Computed properties of KCaSbI6 (P312)

The starting structure is a calculated one from the Alexandria database (agm005100133).

Structure relaxed by HSE06 in the program VASP. Relaxed separately: r2SCAN (VASP) and the machine-learned potential MACE-MPA-0+D3(BJ).

Computing times, on virtual CPUs of a shared Intel Xeon server
Method | k-points | One run
HSE06 (VASP) | 2×2×2 | 6 min on 2 CPUs
r2SCAN (VASP) | 4×4×3 | 2.2 min on 2 CPUs
HSEsol (VASP) | 2×2×2 | 2 min on 4 CPUs
MACE-MPA-0+D3(BJ) | n/a | under 1 s on 1 CPU
One run is the wall time to compute the 9-atom cell from scratch, at fixed geometry with those k-points, plus any analysis of its bands, orbitals and charges, which differs between methods. Semilocal runs correct the energies, forces and stresses of HSE06 (VASP) for a coarse k-mesh, and a single run's time leaves them out.

Spin-orbit coupling is left out of the properties listed below, though the crystal holds I and Sb. The formation energy's elemental references include the I2 molecule. The HSE06 k-mesh is coarse, which can put its gap about 0.1 eV off.

Property | Method and value
Band gap (eV) | HSE06 gives 3.25, r2SCAN gives 2.79
Formation energy (eV/atom) | HSE06 gives −1.200, r2SCAN gives −1.316, MACE-MPA-0+D3(BJ) gives −1.347
Volume per atom (Å³) | HSE06 gives 47.14, r2SCAN gives 46.10, MACE-MPA-0+D3(BJ) gives 44.11
Bulk modulus (GPa) | MACE-MPA-0+D3(BJ) gives 14
Harmonic-mean electron mass (m_e) | r2SCAN gives 1.125

In HSE06 the gap is direct.

At 0 K, PBEsol in the program VASP finds a vibration that is very soft or unstable, though PBEsol in the program GPAW finds no imaginary vibration at the zone centre.

data_KCaSbI6
_symmetry_space_group_name_H-M 'P312'
_symmetry_Int_Tables_number 149
_cell_length_a 7.935
_cell_length_b 7.935
_cell_length_c 7.781
_cell_angle_alpha 90
_cell_angle_beta 90
_cell_angle_gamma 120
loop_
_atom_site_label
_atom_site_fract_x
_atom_site_fract_y
_atom_site_fract_z
K1 0 0 0
Ca1 0.3333 0.6667 0.5
Sb1 0.6667 0.3333 0.5
I1 0.6395 0.0109 0.2731

K has 6 I at 3.60 Å; Ca has 6 I at 3.14 Å; Sb has 6 I at 3.03 Å.